Relaxed structures: Hg5STe4

The amount of Cl in Hg5STe4 was varied, by putting it in place of one Te atom (site 3 of 4) in cells of 30 and 10 atoms. In each cell the atoms and the lattice relaxed.

Hg5STe4 (R3m), relaxed in PBE (VASP):
{"group": "R3m", "cell": {"a": 4.621, "c": 56.517}, "sites": [["Hg", "3a", 0, 0, 0.0045], ["Hg", "3a", 0, 0, 0.2002], ["Hg", "3a", 0, 0, 0.3956], ["Hg", "3a", 0, 0, 0.6025], ["Hg", "3a", 0, 0, 0.7979], ["S", "3a", 0, 0, 0.0505], ["Te", "3a", 0, 0, 0.2508], ["Te", "3a", 0, 0, 0.4466], ["Te", "3a", 0, 0, 0.653], ["Te", "3a", 0, 0, 0.8486]]}

Hg5STe4 (R3m), relaxed in TPSS (VASP):
{"group": "R3m", "cell": {"a": 4.613, "c": 56.437}, "sites": [["Hg", "3a", 0, 0, 0.2021], ["Hg", "3a", 0, 0, 0.3975], ["Hg", "3a", 0, 0, 0.6043], ["Hg", "3a", 0, 0, 0.7998], ["Hg", "3a", 0, 0, 0.9956], ["S", "3a", 0, 0, 0.9495], ["Te", "3a", 0, 0, 0.1514], ["Te", "3a", 0, 0, 0.3471], ["Te", "3a", 0, 0, 0.5534], ["Te", "3a", 0, 0, 0.7492]]}

Hg5STe4 (R3m), relaxed in PBEsol (SIESTA):
{"group": "R3m", "cell": {"a": 4.479, "c": 54.72}, "sites": [["Hg", "3a", 0, 0, 0.0048], ["Hg", "3a", 0, 0, 0.2001], ["Hg", "3a", 0, 0, 0.395], ["Hg", "3a", 0, 0, 0.6025], ["Hg", "3a", 0, 0, 0.7977], ["S", "3a", 0, 0, 0.0509], ["Te", "3a", 0, 0, 0.2509], ["Te", "3a", 0, 0, 0.4464], ["Te", "3a", 0, 0, 0.6532], ["Te", "3a", 0, 0, 0.8485]]}

Cl substituting for Te (site 3 of 4) in Hg5STe4 (R3m), 8.33% Cl, relaxed in PBE (VASP):
30
Lattice="0.0006 8.0227 -0.0002 6.9488 4.0119 -0.0004 -2.3154 -1.3368 -18.8883" pbc="T T T"
Te -0.074 5.306 -18.144
Te 4.635 5.44 -18.139
Te 2.397 9.316 -18.139
Hg 0.166 5.444 -15.359
Hg 2.172 1.419 -15.349
Hg 4.632 5.183 -15.349
Te -0.001 0.003 -14.161
Te 2.319 4.01 -14.161
Cl 4.623 8.017 -14.238
Hg 2.314 4.011 -11.274
Hg -0.001 8.021 -11.274
Hg 4.628 8.02 -11.181
Te 0.004 2.67 -10.325
Te 4.631 2.681 -10.325
Te 2.306 6.679 -10.321
Hg -0.012 2.688 -7.397
Hg 2.32 6.688 -7.391
Hg 4.639 10.68 -7.397
Te 2.309 1.342 -6.43
Te 4.633 5.34 -6.43
Te 0.006 5.352 -6.404
Hg 2.318 1.339 -3.502
Hg 0.001 5.349 -3.457
Hg 4.634 5.349 -3.502
S 0.001 0.009 -2.866
S 2.324 4.008 -2.867
S 4.627 8.02 -2.869
Hg 0 0.125 -0.305
Hg 2.425 3.949 -0.305
Hg 4.531 7.964 -0.307

Cl substituting for Te (site 3 of 4) in Hg5STe4 (R3m), 8.33% Cl, relaxed in TPSS (VASP):
30
Lattice="0.0004 8.013 -0.0003 6.94 4.0068 -0.0006 -2.3121 -1.3349 -18.8498" pbc="T T T"
Te -0.076 5.298 -18.103
Te 4.629 5.437 -18.097
Te 2.397 9.303 -18.097
Hg 2.177 1.413 -15.31
Hg 4.625 5.185 -15.31
Hg 0.17 5.44 -15.324
Cl 4.611 8.004 -14.202
Te -0.001 0.004 -14.131
Te 2.316 4.004 -14.131
Hg 2.31 4.006 -11.245
Hg -0.002 8.01 -11.245
Hg 4.621 8.01 -11.18
Te 0 2.668 -10.31
Te 4.624 2.672 -10.31
Te 2.306 6.673 -10.305
Hg -0.014 2.686 -7.383
Hg 2.319 6.681 -7.378
Hg 4.633 10.664 -7.384
Te 2.304 1.341 -6.423
Te 0.008 5.346 -6.397
Te 4.627 5.331 -6.423
Hg 2.315 1.338 -3.496
Hg 0.003 5.343 -3.451
Hg 4.63 5.343 -3.496
S 0.002 0.009 -2.864
S 2.322 4.003 -2.864
S 4.622 8.01 -2.868
Hg -0.001 0.13 -0.297
Hg 2.425 3.941 -0.298
Hg 4.521 7.952 -0.301

Cl substituting for Te (site 3 of 4) in Hg5STe4 (R3m), 8.33% Cl, relaxed in PBEsol (SIESTA):
30
Lattice="-0.0002 7.7619 0.0002 6.7217 3.8808 0.0003 -2.2413 -1.294 -18.1865" pbc="T T T"
Te -0.035 5.155 -17.454
Te 4.484 5.221 -17.454
Te 2.282 9.034 -17.454
Hg -0.002 5.174 -14.701
Hg 4.48 5.176 -14.702
Hg 2.241 9.054 -14.702
Te -0.001 0 -13.669
Te 2.24 3.88 -13.669
Cl 4.481 7.762 -13.677
Hg 2.235 3.882 -10.891
Hg -0.002 7.757 -10.891
Hg 4.482 7.762 -10.874
Te -0.003 2.585 -9.951
Te 4.477 2.586 -9.951
Te 2.241 6.469 -9.95
Hg -0.009 2.591 -7.126
Hg 2.245 6.471 -7.125
Hg 4.48 10.339 -7.125
Te 2.234 1.296 -6.18
Te 0.004 5.177 -6.174
Te 4.48 5.168 -6.18
Hg 2.237 1.294 -3.32
Hg -0.001 5.174 -3.313
Hg 4.48 5.171 -3.32
S 0 0.007 -2.797
S 2.246 3.877 -2.797
S 4.475 7.758 -2.799
Hg 0.004 0.042 -0.3
Hg 2.279 3.864 -0.3
Hg 4.451 7.744 -0.303

Cl substituting for Te (site 3 of 4) in Hg5STe4 (R3m), 25% Cl, relaxed in PBE (VASP) (doubtful):
10
Lattice="2.319 4.0166 0 -2.319 4.0166 0 0 -2.6777 18.7805" pbc="T T T"
Te 0 2.678 0.757
Hg 0 2.678 3.62
Cl 0 5.355 4.803
Hg 0 5.355 7.605
Te 0 0 8.436
Hg 0 0 11.385
Te 0 2.678 12.341
Hg 0 2.678 15.291
S 0 5.355 15.883
Hg 0 5.355 18.478

Cl substituting for Te (site 3 of 4) in Hg5STe4 (R3m), 25% Cl, relaxed in TPSS (VASP):
10
Lattice="2.3158 4.0111 0 -2.3158 4.0111 0 0 -2.6741 18.7588" pbc="T T T"
Te 0 2.674 0.755
Hg 0 2.674 3.623
Cl 0 5.348 4.805
Hg 0 5.348 7.596
Te 0 0 8.424
Hg 0 0 11.372
Te 0 2.674 12.32
Hg 0 2.674 15.271
S 0 5.348 15.855
Hg 0 5.348 18.461

Cl substituting for Te (site 3 of 4) in Hg5STe4 (R3m), 25% Cl, relaxed in PBEsol (SIESTA):
10
Lattice="2.2452 3.8887 0 -2.2452 3.8887 0 0 -2.5925 17.8999" pbc="T T T"
Te 0 2.592 0.753
Hg 0 2.592 3.57
Cl 0 5.185 4.514
Hg 0 5.185 7.147
Te 0 0 7.992
Hg 0 0 10.844
Te 0 2.592 11.759
Hg 0 2.593 14.643
S 0 5.185 15.114
Hg 0 5.185 17.639
